Ta2AsP (Pmc21)

Ta2AsP was modelled from Mo2AsP (Pmc21; itself made from MoAs by substitution) by replacing Mo by Ta.

Method
Our DFT code relaxed the cell in r2SCAN, with our DFT code's soft PAW datasets, plane waves to 500 eV, Gaussian smearing of 0.1 eV. A copy was also relaxed with the hybrid HSE06 (our DFT code) and PBEsol (our DFT code).

Computing times, on virtual CPUs of a shared AMD EPYC server
Method | k-points | One run
r2SCAN (our DFT code) | 11×6×6 | 77 s on 1 CPU
PBEsol (our DFT code) | 11×6×6 | 48 s on 1 CPU
mBEEF (VASP) | 11×6×6 | not given
r2SCAN+SOC (our DFT code) | 11×6×6 | 2.4 min on 2 CPUs
HISS (our DFT code) | 10×6×6 | 73 s on 8 CPUs
HSE06 (our DFT code) | 10×6×6 | 78 s on 8 CPUs
One run is the wall time to compute the 8-atom cell from scratch, at fixed geometry with those k-points, plus any analysis of its bands, orbitals and charges, which differs between methods.

The formation energy's elemental references include orthorhombic P. The resistivity is only the part that phonons cause in a perfect, ordered crystal, by the Boltzmann equation with harmonic phonons and no thermal expansion. In tests, half of 74 compounds measured 1.1 to 2 times r2SCAN's value, or 1.2 to 2.1 times PBEsol's, in part from their defects. A quarter measured more, carbides often several times as much, and a few about a third less than was computed. Spin-orbit coupling is left out, and can matter with Ta: in tests with Ta, W, Re, Ir and Pt, leaving it out put the resistivity 4 to 36% low. The mean over directions is the inverse of the mean conductivity, and is near a polycrystal's value. HSE06 tends to make a metal's bands too wide and its moments too large, so a GGA is often nearer to measurement.

Structure
Orthorhombic, Pmc21 (No. 26), with a = 3.449 Å, b = 6.425 Å, c = 6.136 Å
P 2a (0, 0.329, 0.203)
As 2b (1/2, 0.176, 0.804)
Ta 2b (1/2, 0.440, 0.491), 2a (0, 0.067, 0.501)

Properties
Method | Formation energy (eV/atom) | Volume per atom (Å³) | Resistivity from phonons at 300 K (mean over directions), in μΩ cm | Bulk modulus (GPa)
r2SCAN | −0.719 | 17.00 | 50.8 | n/a
HSE06 | −0.780 | 16.78 | n/a | n/a
PBEsol | −0.698 | 16.51 | 44.9 | 177

It has no band gap in r2SCAN, and the states at the Fermi level are mainly Ta d. It has none in HISS or HSE06 either.

Stability
At 0 K, r2SCAN finds no imaginary vibration in a supercell of 128 atoms.